Cu2PdH2 (I4/mmm)

Cu2PdH2 was derived from Li2PdH2 (I4/mmm) by replacing Li by Cu.

How was it computed?
VASP relaxed the cell in PBEsol, with PBE PAW potentials (H, Cu, Pd), a 520 eV cutoff, Gaussian smearing of 0.1 eV. A copy was also relaxed with the machine-learned potential SevenNet-0.

Computing times, on virtual CPUs of a shared server
Method | k-points | One run
PBEsol (VASP) | 13×13×13 | 91 s on 1 CPU
rSCAN (VASP) | 13×13×13 | 6.4 min on 2 CPUs
SevenNet-0 | n/a | under 1 s on 1 CPU
One run is the wall time to compute the 5-atom cell from scratch, at fixed geometry with those k-points, plus any analysis of its bands, orbitals and charges, which differs between methods.

A machine-learned potential finds that this structure, once disturbed, distorts and gains at least 38 meV per atom. PBEsol: This metal's shear constants change too much with the k-mesh or smearing to give. The plasma energy is the unscreened one, from the bands' slopes on the Fermi surface, which was sampled on a fine grid of its own, and not on the k-mesh. It is not the plasmon's energy, which is shifted by transitions between bands. Among metals that have been measured, Drude fits to optical data mostly come within 10% of such values for simple and noble metals. They are up to about 40% lower for transition metals and their compounds, and lower still for strongly correlated ones. The mean over directions is a root mean square. The product ρλ of resistivity and mean free path follows from the Fermi surface alone, which was sampled on a fine grid of its own, and not on the k-mesh. It assumes one mean free path λ for all electrons, and gives neither ρ nor λ by itself. The smaller it is, the less resistivity a thin film's or wire's surfaces add. As a guide to real films it is rough: among metals that have been measured, fits to resistivity against thickness match it for some, and are larger for most, at times tenfold. The mean over directions is a harmonic one, and can be far from the value in any one direction: here the values in the basal plane and along c differ by a factor of up to 1.8.

Where are the atoms?
data_Cu2PdH2
_symmetry_space_group_name_H-M 'I4/mmm'
_symmetry_Int_Tables_number 139
_cell_length_a 2.824
_cell_length_b 2.824
_cell_length_c 10.801
_cell_angle_alpha 90
_cell_angle_beta 90
_cell_angle_gamma 90
loop_
_atom_site_label
_atom_site_fract_x
_atom_site_fract_y
_atom_site_fract_z
H1 0 0 0.1632
Cu1 0 0 0.332
Pd1 0 0 0

What does the calculation predict?
Method | Formation energy (eV/atom) | Volume per atom (Å³) | Drude plasma energy (mean over directions), in eV | Resistivity times mean free path, ρλ (mean over directions), in 10⁻¹⁶ Ω m²
PBEsol | 0.004 | 8.62 | 5.58 | 11.3
SevenNet-0 | −0.032 | 9.28 | n/a | n/a

It has no band gap in PBEsol, and the states at the Fermi level are mainly Pd d and Cu d.

What is known of its stability?
At 0 K, PBEsol finds no imaginary vibration at the zone centre.